Relaxed structures: NaBF4

In NaBF4, every Na atom was replaced by Li, Cu or Ag. Each began in the structure of NaBF4, and the atoms and the lattice relaxed within its symmetry.

NaBF4 (Cmcm), relaxed in PBEsol+U (SIESTA):
{"group": "Cmcm", "cell": {"a": 6.767, "b": 6.06, "c": 6.84}, "sites": [["B", "4c", 0, 0.1526, 0.75], ["F", "8f", 0, 0.2899, 0.5825], ["F", "8g", 0.1698, 0.0162, 0.75], ["Na", "4c", 0, 0.3477, 0.25]]}

LiBF4 (Cmcm), relaxed in PBE (Quantum ESPRESSO) (doubtful):
{"group": "Cmcm", "cell": {"a": 6.266, "b": 7.364, "c": 6.088}, "sites": [["B", "4c", 0, 0.199, 0.25], ["F", "8f", 0, 0.3162, 0.063], ["F", "8g", 0.1835, 0.0899, 0.25], ["Li", "4c", 0, 0.4088, 0.75]]}

LiBF4 (Cmcm), relaxed in PBEsol+U (SIESTA) (doubtful: it relaxed to a cell whose proportions differ from the given one's by over 8%):
{"group": "Cmcm", "cell": {"a": 6.209, "b": 6.628, "c": 5.94}, "sites": [["B", "4c", 0, 0.1708, 0.25], ["F", "8f", 0, 0.3004, 0.0581], ["F", "8g", 0.1852, 0.0496, 0.25], ["Li", "4c", 0, 0.4062, 0.75]]}

CuBF4 (Cmcm), relaxed in PBE (Quantum ESPRESSO) (doubtful):
{"group": "Cmcm", "cell": {"a": 7.374, "b": 7.586, "c": 6.132}, "sites": [["B", "4c", 0, 0.1808, 0.25], ["Cu", "4c", 0, 0.2848, 0.75], ["F", "8f", 0, 0.2998, 0.064], ["F", "8g", 0.1564, 0.0799, 0.25]]}

AgBF4 (Cmcm), relaxed in PBEsol+U (SIESTA):
{"group": "Cmcm", "cell": {"a": 6.939, "b": 6.316, "c": 7.228}, "sites": [["Ag", "4c", 0, 0.3407, 0.25], ["B", "4c", 0, 0.1552, 0.75], ["F", "8f", 0, 0.2867, 0.5913], ["F", "8g", 0.1655, 0.0222, 0.75]]}

CuBF4 (Cmcm), held on the lattice of NaBF4, relaxed in PBE (Quantum ESPRESSO) (doubtful):
{"group": "Cmcm", "cell": {"a": 6.976, "b": 6.36, "c": 6.959}, "sites": [["B", "4c", 0, 0.1705, 0.75], ["Cu", "4c", 0, 0.3367, 0.25], ["F", "8f", 0, 0.3025, 0.5843], ["F", "8g", 0.1652, 0.0416, 0.75]]}

CuBF4 (Cmcm), held on the lattice of NaBF4, relaxed in PBEsol+U (SIESTA):
{"group": "Cmcm", "cell": {"a": 6.768, "b": 6.058, "c": 6.841}, "sites": [["B", "4c", 0, 0.1566, 0.75], ["Cu", "4c", 0, 0.3438, 0.25], ["F", "8f", 0, 0.2948, 0.582], ["F", "8g", 0.1702, 0.0194, 0.75]]}
